Relaxed structures: MoSeTe

Sheets with different numbers of (0001) layers were taken from layered MoSeTe, stacked as in the bulk. Indices refer to the conventional cell of the ordered crystal (R3m). Each sheet stands free in vacuum, and its atoms and in-plane lattice relaxed.

A sheet of MoSeTe (R3m), 3 layers, relaxed in PBE+D3(BJ) (VASP):
9
Lattice="3.3927 0 0 -1.6964 2.9382 0 0 0 29.6342" pbc="T T F"
Te 1.696 0.979 6.439
Mo 0 1.959 8.31
Se 1.696 0.979 9.933
Te 0 1.959 13.074
Mo 0 0 14.942
Se 0 1.959 16.565
Te 0 0 19.703
Mo 1.696 0.979 21.573
Se 0 0 23.198

A sheet of MoSeTe (R3m), 4 layers, relaxed in PBE+D3(BJ) (VASP):
12
Lattice="3.3947 0 0 -1.6973 2.9399 0 0 0 36.2073" pbc="T T F"
Te 1.697 0.98 6.435
Mo 0 1.96 8.306
Se 1.697 0.98 9.926
Te 0 1.96 13.058
Mo 0 0 14.926
Se 0 1.96 16.547
Te 0 0 19.673
Mo 1.697 0.98 21.541
Se 0 0 23.161
Te 1.697 0.98 26.273
Mo 0 1.96 28.142
Se 1.697 0.98 29.765
